Crystal record: Zr2InAs (R3m)

This crystal was modelled from Hf2InN (R3m) by replacing Hf by Zr, then replacing N by As.

Method
Structure relaxed by r2SCAN in our DFT code. Relaxed separately: the hybrid HSE06 (our DFT code), PBEsol (our DFT code) and the machine-learned potential PET-OMAD-S.

Computing times, on virtual CPUs of a shared AMD EPYC server
Method | k-points | One run
r2SCAN (our DFT code) | 14×14×14 | 2.8 min on 1 CPU
PBEsol (our DFT code) | 14×14×14 | 90 s on 1 CPU
mBEEF (VASP) | 14×14×14 | not given
r2SCAN+SOC (our DFT code) | 14×14×14 | 2.3 min on 12 CPUs
HSE06 (our DFT code) | 11×11×11 | 54 s on 12 CPUs
HSEsol (our DFT code) | 11×11×11 | 53 s on 12 CPUs
PET-OMAD-S | n/a | under 1 s on 1 CPU
One run is the wall time to compute the 4-atom cell from scratch, at fixed geometry with those k-points, plus any analysis of its bands, orbitals and charges, which differs between methods.

The Fermi velocity is from interpolated bands, which at times puts it 10 to 20% too low. HSE06 tends to make a metal's bands too wide and its moments too large, so a GGA is often nearer to measurement. The density of states is a broadened average over interpolated bands, and can be 20% or more from the value at the Fermi level itself.

Structure
data_Zr2InAs
_symmetry_space_group_name_H-M 'R3m'
_symmetry_Int_Tables_number 160
_cell_length_a 3.658
_cell_length_b 3.658
_cell_length_c 23.309
_cell_angle_alpha 90
_cell_angle_beta 90
_cell_angle_gamma 120
loop_
_atom_site_label
_atom_site_fract_x
_atom_site_fract_y
_atom_site_fract_z
As1 0 0 0.6114
In1 0 0 0.4436
Zr1 0 0 0.0118
Zr2 0 0 0.21

Properties
Property | r2SCAN | HSE06 | PBEsol | PET-OMAD-S
Formation energy (eV/atom) | −0.783 | −0.790 | −0.704 | −0.707
Volume per atom (Å³) | 22.51 | 22.27 | 21.82 | 21.79
Bulk modulus (GPa) | n/a | n/a | n/a | 95
Density of states at E_F (states/eV per atom) | 0.51 | 0.44 | 0.52 | n/a
Highest phonon at Γ (cm⁻¹) | 270 | 279 | 280 | 280
Mean Fermi velocity (10⁵ m/s) | 3.9 | 4.3 | 3.7 | n/a

It has no band gap in r2SCAN, and the states at the Fermi level are mainly Zr d. It has none in HSE06 or HSEsol either.

Stability
At 0 K, r2SCAN finds no imaginary vibration at the zone centre.